Relaxed structures: WMoSSe3

In strained WMoSSe3, one Se atom in 12 (site 3 of 3) was replaced by P or As. All runs used one cell of 24 atoms, in which the atoms and the lattice normal to the strained plane relaxed.

WMoSSe3 (P3m1), under -2% of biaxial strain in the (0001) plane, relaxed in PBE+D3(BJ) (GPAW):
{"group": "P3m1", "cell": {"a": 3.18, "c": 12.68}, "sites": [["Mo", "1a", 0, 0, 0.2524], ["S", "1a", 0, 0, 0.6203], ["Se", "1a", 0, 0, 0.8796], ["Se", "1c", "2/3", "1/3", 0.1177], ["Se", "1c", "2/3", "1/3", 0.3873], ["W", "1c", "2/3", "1/3", 0.7429]]}

P substituting for Se (site 3 of 3) in WMoSSe3 (P3m1), under -2% of biaxial strain in the (0001) plane, 1 in 12, relaxed in PBE+D3(BJ) (GPAW):
{"group": "P3m1", "cell": {"a": 6.361, "c": 12.451}, "sites": [["Mo", "1a", 0, 0, 0.7491], ["Mo", "3d", 0.5003, 0.0006, 0.7499], ["P", "1a", 0, 0, 0.1257], ["S", "1a", 0, 0, 0.3807], ["S", "3d", 0.0019, 0.5009, 0.378], ["Se", "1b", "1/3", "2/3", 0.6127], ["Se", "1b", "1/3", "2/3", 0.886], ["Se", "3d", 0.3311, 0.1656, 0.8869], ["Se", "3d", 0.3339, 0.1669, 0.6122], ["Se", "3d", 0.5004, 0.0009, 0.1161], ["W", "1b", "1/3", "2/3", 0.254], ["W", "3d", 0.3293, 0.1646, 0.2542]]}

As substituting for Se (site 3 of 3) in WMoSSe3 (P3m1), under -2% of biaxial strain in the (0001) plane, 1 in 12, relaxed in PBE+D3(BJ) (GPAW):
{"group": "P3m1", "cell": {"a": 6.361, "c": 12.514}, "sites": [["As", "1a", 0, 0, 0.115], ["Mo", "1a", 0, 0, 0.7479], ["Mo", "3d", 0.5001, 0.0002, 0.7478], ["S", "1a", 0, 0, 0.3816], ["S", "3d", 0.0013, 0.5006, 0.3804], ["Se", "1b", "1/3", "2/3", 0.6112], ["Se", "1b", "1/3", "2/3", 0.8841], ["Se", "3d", 0.3329, 0.1665, 0.8845], ["Se", "3d", 0.3333, 0.1667, 0.6112], ["Se", "3d", 0.5002, 0.0005, 0.1196], ["W", "1b", "1/3", "2/3", 0.2572], ["W", "3d", 0.3302, 0.1651, 0.2575]]}
